Relaxed structures from a DFT study of interstitial Si in Y2O3 (Ia-3)

They can include metastable forms and reference structures, such as a clean host or a free molecule. Learned potentials proposed many of the starting structures, and made any amorphous part.

A periodic cell (O48SiY32), relaxed in r2SCAN:
81
Lattice="0 0 -10.6087 0 10.6087 0 10.6087 0 0" pbc="T T T"
Si 0.07 2.784 -9.846
O 3.97 1.391 -9.676
O 6.719 3.963 -9.6
O 1.461 6.61 -9.602
O 9.122 9.341 -9.601
O 6.311 6.838 -9.261
O 4.218 9.148 -9.272
O 6.7 1.065 -9.17
O 9.424 1.756 -9.157
O 3.783 4.239 -9.181
O 9.186 6.426 -9.172
O 1.364 9.496 -9.152
O 1.332 1.854 -9.129
Y 5.289 2.669 -8.347
Y 10.572 7.986 -8.326
Y 2.855 0.171 -8.083
Y 8.268 0.033 -7.975
Y 7.618 5.312 -7.997
Y 2.298 5.354 -7.946
Y 5.25 8.011 -7.659
Y 0.002 2.587 -7.268
O 3.88 6.368 -6.866
O 6.661 9.594 -6.872
O 4.214 1.543 -6.745
O 6.325 3.838 -6.724
O 9.185 4.299 -6.727
O 1.019 6.816 -6.709
O 9.525 9.126 -6.71
O 1.382 0.934 -6.591
O 1.501 3.945 -6.378
O 6.761 6.702 -6.4
O 3.765 9.273 -6.402
O 9.054 1.351 -6.286
Y 5.269 0.023 -5.396
Y 5.271 5.327 -5.368
Y 2.624 7.659 -5.355
Y 7.917 8.311 -5.354
Y 2.645 2.29 -5.275
Y 7.912 3.04 -5.294
Y 10.578 5.347 -5.288
Y 10.559 10.58 -5.235
O 6.762 1.399 -4.306
O 3.792 3.947 -4.301
O 9.095 6.716 -4.313
O 1.435 9.194 -4.288
O 4.236 6.826 -3.994
O 6.306 9.138 -4.001
O 3.93 1.043 -3.875
O 0.995 1.512 -3.929
O 9.547 3.839 -3.924
O 6.633 4.301 -3.869
O 1.359 6.368 -3.823
O 9.174 9.533 -3.807
Y 5.286 2.665 -3.066
Y 10.578 7.976 -3.015
Y 7.584 0.014 -2.701
Y 2.992 5.331 -2.692
Y 8.218 5.362 -2.72
Y 2.352 10.549 -2.748
Y 5.288 7.969 -2.374
Y 10.604 2.668 -2.243
O 9.192 1.032 -1.51
O 1.406 4.337 -1.488
O 6.632 6.385 -1.511
O 3.928 9.535 -1.529
O 6.29 1.491 -1.447
O 4.314 3.843 -1.444
O 9.482 6.873 -1.429
O 1.03 9.123 -1.389
O 1.691 1.31 -1.269
O 8.928 4.046 -1.129
O 3.785 6.7 -1.091
O 6.789 9.24 -1.118
Y 2.775 2.867 -0.152
Y 7.825 2.369 -0.122
Y 10.523 5.441 -0.14
Y 0.125 0.086 -0.028
Y 5.259 5.352 -0.024
Y 7.914 7.684 -0.02
Y 2.641 8.293 -0.026
Y 5.321 10.572 -0.031

A periodic cell (O96SiY64, charge +2), relaxed in r2SCAN:
161
Lattice="-10.6087 -10.6087 0 -10.6087 0 -10.6087 0 -10.6087 -10.6087" pbc="T T T"
Y -15.936 -15.938 -21.211
Si -20.259 -20.259 -20.258
O -12.231 -12.115 -20.138
O -14.915 -14.465 -19.808
O -17.301 -16.95 -19.693
Y -13.6 -15.921 -18.524
Y -12.895 -10.65 -18.538
Y -15.893 -13.246 -18.199
Y -10.475 -7.933 -18.164
O -17.267 -14.848 -17.39
O -14.499 -11.63 -17.398
O -16.949 -19.694 -17.3
O -14.849 -17.39 -17.267
O -11.623 -12.092 -17.278
O -9.181 -9.609 -17.259
O -12.056 -9.209 -17.047
O -19.694 -17.3 -16.949
O -14.4 -14.517 -16.936
Y -13.246 -18.199 -15.892
Y -21.212 -15.935 -15.938
Y -15.895 -15.894 -15.894
Y -10.589 -15.899 -15.887
Y -18.525 -13.6 -15.921
Y -13.242 -12.911 -15.88
Y -15.887 -10.589 -15.898
Y -10.592 -10.597 -15.858
Y -5.33 -10.603 -15.935
Y -7.939 -8.293 -15.848
O -14.465 -19.808 -14.914
O -14.387 -9.219 -14.87
O -17.391 -17.267 -14.848
O -12.085 -14.526 -14.85
O -9.1 -11.973 -14.83
O -11.63 -17.399 -14.498
O -19.808 -14.915 -14.465
O -16.937 -14.4 -14.516
O -14.85 -12.085 -14.525
O -9.553 -9.099 -14.482
O -11.642 -6.802 -14.537
O -14.517 -16.937 -14.399
O -9.219 -14.871 -14.386
O -11.972 -11.648 -14.392
O -6.669 -9.553 -14.404
Y -15.921 -18.525 -13.6
Y -10.587 -13.245 -13.574
Y -3.122 -10.584 -13.359
Y -12.916 -5.311 -13.276
Y -18.199 -15.893 -13.245
Y -12.911 -15.881 -13.241
Y -13.575 -10.587 -13.244
Y -8.278 -10.591 -13.223
Y -10.65 -18.539 -12.894
Y -5.312 -13.277 -12.915
Y -15.881 -13.241 -12.91
Y -10.585 -7.93 -12.891
O -12.115 -20.138 -12.229
O -9.209 -17.048 -12.055
O -14.526 -14.85 -12.085
O -20.138 -12.231 -12.115
O -17.278 -11.623 -12.092
O -6.626 -11.638 -12.081
O -11.958 -9.535 -12.08
O -9.21 -6.308 -12.075
O -11.648 -14.392 -11.971
O -9.536 -12.08 -11.957
O -14.831 -9.1 -11.972
O -4.281 -9.088 -11.98
O -6.336 -6.766 -11.969
O -11.653 -3.705 -11.977
O -3.707 -11.978 -11.653
O -12.092 -17.279 -11.622
O -17.398 -14.499 -11.629
O -6.802 -14.538 -11.641
O -14.392 -11.972 -11.648
O -9.086 -9.202 -11.617
O -12.082 -6.626 -11.638
Y -2.681 -8.282 -10.66
Y -15.899 -15.887 -10.589
Y -10.598 -15.859 -10.591
Y -13.245 -13.575 -10.586
Y -18.539 -12.895 -10.65
Y -7.931 -12.891 -10.584
Y -15.859 -10.592 -10.597
Y -10.582 -10.582 -10.582
Y -5.269 -10.608 -10.581
Y -13.224 -8.278 -10.591
Y -7.93 -7.589 -10.582
Y -10.582 -5.268 -10.607
Y -13.359 -3.121 -10.583
Y -7.934 -18.165 -10.475
O -9.099 -14.483 -9.552
O -17.259 -9.18 -9.608
O -14.405 -6.668 -9.553
O -3.784 -6.669 -9.575
O -12.081 -11.958 -9.535
O -0.734 -9.41 -9.468
O -6.739 -9.215 -9.547
O -9.125 -3.806 -9.526
O -9.471 -0.735 -9.41
O -9.609 -17.26 -9.18
O -14.871 -14.387 -9.219
O -17.048 -12.056 -9.209
O -6.309 -12.075 -9.209
O -11.618 -9.086 -9.201
O -9.548 -6.738 -9.214
O -11.973 -14.83 -9.099
O -9.202 -11.618 -9.086
O -14.482 -9.553 -9.098
O -3.806 -9.527 -9.124
O -6.661 -6.324 -9.083
O -11.981 -4.281 -9.087
Y -10.591 -13.224 -8.277
Y -15.849 -7.939 -8.293
Y -5.273 -7.933 -8.288
Y -10.66 -2.681 -8.281
Y -2.975 -5.28 -7.952
Y -8.294 -15.849 -7.938
Y -12.891 -10.584 -7.93
Y -7.589 -10.582 -7.929
Y -18.165 -10.475 -7.933
Y -8.289 -5.272 -7.933
Y -10.582 -7.929 -7.588
Y -5.327 -2.633 -7.611
O -14.538 -11.641 -6.801
O -1.347 -6.353 -6.822
O -11.969 -6.336 -6.765
O -6.683 -4.236 -6.772
O -9.554 -14.405 -6.668
O -9.215 -9.547 -6.738
O -6.324 -9.083 -6.66
O -4.237 -6.773 -6.683
O -9.576 -3.784 -6.669
O -11.638 -12.081 -6.625
O -6.822 -1.347 -6.352
O -6.766 -11.969 -6.335
O -12.075 -9.21 -6.308
O -9.084 -6.66 -6.323
O -3.816 -3.905 -6.348
Y -13.277 -12.916 -5.311
Y -10.608 -10.582 -5.268
Y -7.933 -8.289 -5.272
Y -2.634 -7.612 -5.327
Y -5.297 -5.297 -5.297
Y -7.953 -2.975 -5.28
O -9.088 -11.98 -4.281
O -1.498 -3.952 -4.298
O -6.773 -6.683 -4.236
O -4.298 -1.498 -3.951
O -6.348 -3.816 -3.905
O -6.67 -9.576 -3.784
O -9.527 -9.125 -3.805
O -3.906 -6.348 -3.815
O -11.978 -11.653 -3.705
Y -10.584 -13.359 -3.121
Y -5.281 -7.953 -2.974
Y -8.281 -10.661 -2.68
Y -7.612 -5.327 -2.633
O -3.952 -4.298 -1.497
O -6.353 -6.822 -1.346
O -9.411 -9.47 -0.734
Y -0.589 -0.59 -0.589

A periodic cell (O96SiY64, charge +4), relaxed in r2SCAN:
161
Lattice="-10.6087 -10.6087 0 -10.6087 0 -10.6087 0 -10.6087 -10.6087" pbc="T T T"
O -12.118 -12.005 -20.198
O -14.876 -14.424 -19.824
O -17.266 -16.951 -19.715
Y -13.019 -10.756 -18.707
Y -13.596 -15.916 -18.537
Y -10.61 -7.956 -18.343
Y -15.915 -13.259 -18.211
O -17.287 -14.871 -17.396
O -14.543 -11.648 -17.396
O -9.184 -9.526 -17.396
O -16.869 -19.755 -17.299
O -14.872 -17.4 -17.27
O -11.693 -12.023 -17.335
O -14.413 -14.52 -16.944
O -11.63 -8.884 -16.34
O -9.592 -7.027 -16.339
Y -10.481 -10.868 -15.988
Y -13.26 -18.231 -15.887
Y -15.877 -15.892 -15.892
Y -10.619 -15.911 -15.879
Y -18.55 -13.599 -15.885
Y -13.279 -12.92 -15.886
Y -7.717 -8.365 -15.933
Si -10.611 -7.956 -15.459
O -17.404 -17.29 -14.924
O -14.427 -9.231 -14.922
O -14.436 -19.848 -14.83
O -12.108 -14.517 -14.834
O -9.047 -11.96 -14.806
O -11.658 -17.402 -14.498
O -19.906 -14.88 -14.459
O -16.979 -14.42 -14.523
O -14.85 -12.101 -14.523
O -11.924 -11.64 -14.459
O -9.705 -8.947 -14.533
O -11.517 -6.966 -14.533
O -14.539 -16.955 -14.39
O -9.231 -14.854 -14.38
O -6.733 -9.562 -14.408
Y -15.89 -18.547 -13.572
Y -10.608 -13.283 -13.551
Y -18.25 -15.913 -13.27
Y -13.58 -10.608 -13.27
Y -12.924 -15.913 -13.239
Y -8.273 -10.638 -13.164
Y -2.991 -10.609 -13.22
Y -12.949 -5.273 -13.163
Y -10.611 -18.564 -12.887
Y -15.914 -13.26 -12.91
Y -5.306 -13.26 -12.887
Y -10.611 -7.956 -12.564
O -14.54 -14.863 -12.087
O -17.289 -11.658 -12.087
O -6.691 -11.641 -12.093
O -11.993 -20.165 -12.037
O -9.228 -16.962 -12.037
O -11.648 -14.42 -11.952
O -20.182 -12.1 -11.951
O -9.554 -12.095 -11.957
O -11.989 -9.595 -12.035
O -14.853 -9.129 -11.999
O -4.272 -9.101 -11.962
O -6.369 -6.782 -11.999
O -9.233 -6.316 -12.036
O -11.667 -3.817 -11.956
O -17.434 -14.539 -11.667
O -14.397 -11.98 -11.665
O -12.101 -17.289 -11.602
O -6.783 -14.533 -11.612
O -3.829 -11.986 -11.613
O -9.102 -9.237 -11.61
O -12.119 -6.675 -11.61
Y -7.923 -18.235 -10.599
Y -15.931 -15.896 -10.616
Y -10.632 -15.901 -10.607
Y -13.28 -13.597 -10.598
Y -18.55 -12.923 -10.597
Y -7.938 -12.902 -10.589
Y -21.199 -10.619 -10.607
Y -15.9 -10.624 -10.615
Y -5.326 -10.597 -10.593
Y -13.291 -8.333 -10.561
Y -2.69 -8.285 -10.598
Y -7.93 -7.578 -10.562
Y -15.896 -5.314 -10.593
Y -13.283 -3.008 -10.589
Y -10.62 -10.65 -10.543
Y -10.602 -5.261 -10.543
O -9.103 -14.514 -9.59
O -17.377 -9.225 -9.558
O -14.404 -6.687 -9.55
O -3.845 -6.685 -9.558
O -12.105 -11.999 -9.528
O -6.818 -9.224 -9.55
O -9.119 -3.911 -9.529
O -14.882 -14.415 -9.225
O -16.948 -12.105 -9.224
O -6.345 -12.096 -9.216
O -11.646 -9.122 -9.207
O -9.575 -6.788 -9.207
O -9.493 -17.357 -9.094
O -11.986 -14.882 -9.087
O -9.234 -11.671 -9.085
O -14.522 -9.584 -9.104
O -3.955 -9.569 -9.106
O -1.119 -9.163 -9.094
O -6.699 -6.327 -9.104
O -11.988 -4.24 -9.084
O -9.236 -1.029 -9.086
Y -10.632 -13.247 -8.298
Y -15.867 -7.957 -8.301
Y -5.354 -7.953 -8.301
Y -10.589 -2.663 -8.297
Y -8.201 -15.764 -8.099
Y -18.184 -10.621 -7.98
Y -3.037 -5.29 -7.979
Y -12.914 -10.61 -7.918
Y -7.626 -10.605 -7.927
Y -8.309 -5.3 -7.917
Y -10.611 -7.955 -7.583
Y -5.306 -2.651 -7.603
O -14.531 -11.663 -6.764
O -9.234 -9.562 -6.763
O -1.428 -6.386 -6.787
O -11.989 -6.348 -6.763
O -6.689 -4.248 -6.763
O -9.527 -14.498 -6.727
O -6.35 -9.12 -6.66
O -4.352 -6.764 -6.691
O -11.638 -12.154 -6.638
O -9.583 -3.759 -6.638
O -6.807 -12 -6.335
O -12.105 -9.246 -6.314
O -9.118 -6.665 -6.314
O -3.805 -3.932 -6.328
O -6.807 -1.371 -6.329
Y -10.74 -15.652 -5.379
Y -13.289 -12.905 -5.272
Y -10.603 -10.609 -5.27
Y -5.344 -10.627 -5.283
Y -7.962 -8.289 -5.278
Y -2.897 -7.547 -5.324
Y -5.346 -5.258 -5.276
Y -7.931 -3.007 -5.272
Y -5.266 -0.045 -5.277
O -9.114 -12.002 -4.224
O -6.786 -6.671 -4.221
O -1.565 -3.951 -4.195
O -9.564 -9.118 -3.889
O -6.348 -3.806 -3.886
O -4.265 -1.496 -3.887
O -11.991 -11.665 -3.77
O -6.682 -9.565 -3.781
O -3.88 -6.35 -3.798
Y -5.333 -7.973 -2.962
Y -10.614 -13.236 -2.942
Y -8.297 -10.606 -2.629
Y -7.621 -5.301 -2.611
O -3.922 -4.27 -1.483
O -6.341 -6.809 -1.353
O -9.121 -9.23 -0.992

A periodic cell (O96SiY64), relaxed in r2SCAN:
161
Lattice="-10.6087 -10.6087 0 -10.6087 0 -10.6087 0 -10.6087 -10.6087" pbc="T T T"
O -12.069 -11.996 -20.215
O -14.861 -14.413 -19.861
O -17.257 -16.947 -19.769
Y -13.601 -15.905 -18.56
Y -12.956 -10.644 -18.631
Y -15.899 -13.243 -18.248
Y -10.583 -7.953 -18.164
O -17.248 -14.831 -17.421
O -14.55 -11.655 -17.412
O -9.176 -9.592 -17.393
O -16.876 -19.74 -17.317
O -14.867 -17.396 -17.288
O -11.687 -12.137 -17.309
O -19.505 -17.186 -17.18
O -12.259 -9.322 -17.07
O -14.399 -14.521 -16.98
Y -18.412 -18.753 -16.069
Y -21.067 -15.855 -15.992
Y -10.676 -10.643 -15.989
Y -13.266 -18.224 -15.902
Y -15.867 -15.87 -15.91
Y -10.612 -15.907 -15.896
Y -18.514 -13.576 -15.908
Y -13.281 -12.916 -15.909
Y -15.903 -10.608 -15.906
Y -5.321 -10.63 -15.89
Si -10.344 -7.85 -15.053
O -14.448 -19.85 -14.863
O -17.291 -17.262 -14.908
O -12.111 -14.54 -14.87
O -9.124 -11.953 -14.878
O -14.424 -9.239 -14.854
O -11.648 -17.41 -14.532
O -16.95 -14.427 -14.529
O -14.886 -12.101 -14.523
O -6.804 -9.509 -14.463
O -14.512 -16.96 -14.412
O -19.806 -14.824 -14.434
O -9.232 -14.849 -14.405
O -12.025 -11.687 -14.434
O -11.752 -7.096 -14.337
O -10.145 -9.346 -14.214
Y -15.914 -18.563 -13.609
Y -10.629 -13.248 -13.608
Y -18.272 -15.985 -13.295
Y -12.913 -15.913 -13.256
Y -2.987 -10.613 -13.259
Y -13.582 -10.604 -13.241
Y -8.353 -10.596 -13.24
Y -12.91 -5.324 -13.221
Y -10.603 -18.567 -12.92
Y -15.921 -13.276 -12.91
Y -5.308 -13.257 -12.911
Y -10.594 -7.924 -12.449
O -11.98 -20.179 -12.108
O -9.227 -16.955 -12.117
O -14.535 -14.876 -12.094
O -17.286 -11.661 -12.093
O -6.709 -11.629 -12.139
O -11.657 -14.41 -11.987
O -20.163 -12.112 -11.981
O -9.583 -12.085 -11.981
O -14.88 -9.111 -11.968
O -4.255 -9.121 -11.998
O -6.348 -6.816 -11.984
O -11.643 -3.816 -11.973
O -12.035 -9.607 -11.944
O -9.2 -6.264 -11.909
O -12.1 -17.292 -11.661
O -17.424 -14.56 -11.663
O -6.788 -14.525 -11.641
O -14.416 -11.992 -11.646
O -3.824 -11.982 -11.645
O -9.076 -9.24 -11.516
O -12.134 -6.637 -11.501
Y -7.957 -18.223 -10.617
Y -15.912 -15.91 -10.615
Y -10.614 -15.924 -10.611
Y -13.265 -13.613 -10.604
Y -18.554 -12.93 -10.608
Y -7.962 -12.899 -10.621
Y -21.196 -10.595 -10.602
Y -15.914 -10.62 -10.609
Y -5.323 -10.589 -10.627
Y -2.637 -8.297 -10.611
Y -15.887 -5.306 -10.631
Y -13.252 -2.984 -10.612
Y -10.63 -10.655 -10.532
Y -13.3 -8.332 -10.536
Y -7.906 -7.573 -10.522
Y -10.597 -5.234 -10.508
O -9.146 -14.498 -9.622
O -17.398 -9.228 -9.568
O -3.803 -6.684 -9.565
O -12.122 -12.003 -9.517
O -6.775 -9.22 -9.532
O -14.425 -6.676 -9.548
O -9.09 -3.908 -9.506
O -9.562 -17.4 -9.264
O -6.351 -12.093 -9.251
O -14.867 -14.428 -9.222
O -16.94 -12.118 -9.228
O -3.936 -9.571 -9.151
O -11.649 -9.124 -9.174
O -1.029 -9.108 -9.237
O -9.567 -6.79 -9.169
O -11.987 -14.878 -9.11
O -9.227 -11.669 -9.082
O -14.54 -9.584 -9.085
O -6.656 -6.333 -9.075
O -11.99 -4.214 -9.07
O -9.21 -1.033 -9.112
Y -10.617 -13.27 -8.295
Y -5.277 -7.963 -8.288
Y -15.901 -7.944 -8.315
Y -10.589 -2.629 -8.284
Y -8.214 -15.832 -8.068
Y -18.196 -10.618 -7.96
Y -2.983 -5.312 -7.95
Y -12.925 -10.618 -7.905
Y -7.604 -10.604 -7.946
Y -8.289 -5.301 -7.906
Y -10.606 -7.959 -7.573
Y -5.297 -2.663 -7.596
O -14.532 -11.671 -6.756
O -9.223 -9.572 -6.779
O -11.992 -6.347 -6.784
O -1.355 -6.312 -6.764
O -6.674 -4.258 -6.768
O -9.515 -14.379 -6.695
O -11.654 -12.124 -6.655
O -6.338 -9.106 -6.669
O -4.257 -6.797 -6.677
O -9.56 -3.802 -6.657
O -6.784 -11.969 -6.355
O -12.103 -9.243 -6.307
O -9.112 -6.679 -6.309
O -3.802 -3.937 -6.341
O -6.79 -1.385 -6.344
Y -2.674 -7.67 -5.354
Y -13.249 -12.955 -5.28
Y -10.601 -10.62 -5.286
Y -7.949 -8.302 -5.287
Y -5.29 -5.303 -5.283
Y -7.958 -2.983 -5.286
O -9.101 -11.981 -4.257
O -6.785 -6.679 -4.256
O -1.447 -4.023 -4.262
O -9.562 -9.124 -3.92
O -6.344 -3.804 -3.914
O -4.256 -1.505 -3.912
O -11.982 -11.693 -3.795
O -6.676 -9.564 -3.8
O -3.897 -6.349 -3.811
Y -10.587 -13.276 -2.984
Y -5.294 -7.954 -2.992
Y -7.611 -5.301 -2.651
Y -8.291 -10.614 -2.646
O -3.903 -4.258 -1.519
O -6.339 -6.785 -1.388
O -9.102 -9.23 -1.052

A periodic cell (O96SiY64, charge -2), relaxed in r2SCAN:
161
Lattice="-10.6087 -10.6087 0 -10.6087 0 -10.6087 0 -10.6087 -10.6087" pbc="T T T"
O -12.111 -11.978 -20.185
O -14.881 -14.417 -19.843
O -17.293 -16.957 -19.724
Y -13.537 -15.939 -18.574
Y -12.896 -10.608 -18.568
Y -15.918 -13.217 -18.239
Y -10.6 -7.954 -18.228
O -17.276 -14.842 -17.43
O -14.521 -11.63 -17.403
O -9.231 -9.567 -17.424
O -16.96 -19.743 -17.29
O -14.882 -17.404 -17.28
O -11.65 -12.113 -17.294
O -19.706 -17.296 -16.978
O -14.39 -14.52 -16.976
O -12.099 -9.228 -16.971
Y -13.312 -18.219 -15.855
Y -21.181 -15.923 -15.913
Y -15.895 -15.882 -15.945
Y -10.63 -15.927 -15.89
Y -18.543 -13.556 -15.949
Y -13.26 -12.9 -15.902
Y -10.611 -10.603 -15.917
Y -5.334 -10.632 -15.909
Y -7.965 -8.299 -15.914
O -14.467 -19.858 -14.852
O -17.383 -17.28 -14.917
O -9.148 -12.027 -14.913
O -14.396 -9.215 -14.853
O -12.11 -14.526 -14.848
O -16.91 -14.358 -14.574
O -9.587 -9.118 -14.581
O -11.655 -6.797 -14.589
O -11.658 -17.418 -14.487
O -19.797 -14.829 -14.48
O -14.851 -12.06 -14.526
O -14.538 -16.936 -14.41
O -9.242 -14.878 -14.403
O -11.978 -11.635 -14.408
O -6.69 -9.561 -14.438
Y -15.913 -18.565 -13.628
Y -10.608 -13.238 -13.573
Y -12.992 -5.265 -13.357
Y -18.169 -15.866 -13.313
Y -8.291 -10.657 -13.313
Y -3.013 -10.619 -13.257
Y -12.914 -15.902 -13.239
Y -13.554 -10.558 -13.207
Y -10.612 -18.568 -12.88
Y -5.329 -13.274 -12.929
Y -15.889 -13.218 -12.915
Y -10.589 -7.913 -12.875
O -9.213 -6.239 -12.345
O -11.992 -20.183 -12.099
O -9.228 -16.961 -12.092
O -14.519 -14.834 -12.101
O -6.667 -11.669 -12.115
O -17.274 -11.632 -12.078
O -6.246 -6.715 -12.055
O -11.725 -3.742 -12.051
O -11.642 -14.424 -11.975
O -20.161 -12.118 -11.969
O -9.556 -12.082 -11.964
O -11.935 -9.553 -12.015
O -14.822 -9.08 -11.95
O -4.255 -9.11 -11.993
O -12.287 -6.588 -11.854
O -8.964 -9.258 -11.845
O -17.38 -14.496 -11.659
O -6.81 -14.547 -11.652
O -3.805 -11.998 -11.677
O -12.104 -17.286 -11.63
O -14.4 -11.962 -11.641
Y -7.8 -7.716 -10.772
Y -10.664 -5.235 -10.774
Y -7.951 -18.218 -10.597
Y -15.904 -15.878 -10.612
Y -10.603 -15.911 -10.597
Y -13.226 -13.573 -10.597
Y -18.551 -12.918 -10.596
Y -7.962 -12.912 -10.606
Y -15.876 -10.569 -10.594
Y -5.268 -10.638 -10.607
Y -2.65 -8.304 -10.609
Y -15.903 -5.311 -10.599
Y -13.287 -2.99 -10.62
Y -10.611 -0.015 -10.606
Y -13.103 -8.21 -10.511
Y -10.458 -10.405 -10.445
O -9.109 -14.553 -9.574
O -17.414 -9.225 -9.564
O -6.611 -9.219 -9.632
Si -10.147 -7.409 -9.648
O -3.799 -6.666 -9.578
O -9.131 -3.926 -9.584
O -12.066 -12.004 -9.54
O -14.43 -6.672 -9.533
O -9.561 -17.407 -9.23
O -14.852 -14.397 -9.222
O -16.95 -12.098 -9.221
O -6.354 -12.069 -9.237
O -1.019 -9.113 -9.24
O -6.688 -6.356 -9.152
O -12.008 -4.206 -9.159
O -11.981 -14.881 -9.116
O -9.201 -11.725 -9.081
O -14.581 -9.578 -9.063
O -3.872 -9.565 -9.116
O -9.271 -8.8 -9.074
O -9.233 -1.049 -9.109
O -11.828 -9.274 -9.006
Y -10.604 -13.262 -8.296
Y -15.908 -7.957 -8.291
Y -5.282 -7.949 -8.325
Y -10.619 -2.67 -8.317
Y -8.29 -15.906 -7.961
Y -18.222 -10.608 -7.962
Y -7.714 -10.439 -8.035
Y -8.368 -5.369 -8.02
Y -2.989 -5.302 -7.957
Y -12.984 -10.704 -7.922
Y -5.346 -2.685 -7.608
Y -10.682 -8.174 -7.268
O -14.603 -11.724 -6.762
O -1.362 -6.342 -6.823
O -6.734 -4.305 -6.834
O -9.536 -14.421 -6.697
O -6.359 -9.058 -6.687
O -4.245 -6.799 -6.702
O -12.044 -6.38 -6.655
O -9.606 -3.865 -6.7
O -11.676 -12.163 -6.635
O -9.204 -9.741 -6.52
O -6.789 -11.934 -6.372
O -9.138 -6.749 -6.328
O -3.847 -3.958 -6.335
O -6.841 -1.403 -6.347
O -12.203 -9.353 -6.162
Y -13.292 -12.956 -5.288
Y -5.302 -10.591 -5.32
Y -2.638 -7.61 -5.317
Y -5.354 -5.349 -5.34
Y -7.997 -3.039 -5.332
Y -10.635 -10.701 -5.184
Y -7.952 -8.342 -5.239
O -1.45 -3.927 -4.325
O -9.09 -11.997 -4.199
O -6.809 -6.697 -4.232
O -6.368 -3.826 -3.952
O -3.967 -6.348 -3.863
O -4.283 -1.503 -3.92
O -6.661 -9.574 -3.778
O -9.581 -9.133 -3.843
O -12.018 -11.726 -3.739
Y -10.582 -13.292 -2.998
Y -5.271 -7.961 -2.965
Y -8.287 -10.612 -2.609
Y -7.615 -5.312 -2.643
O -3.969 -4.253 -1.508
O -6.347 -6.803 -1.368
O -9.114 -9.238 -1.004
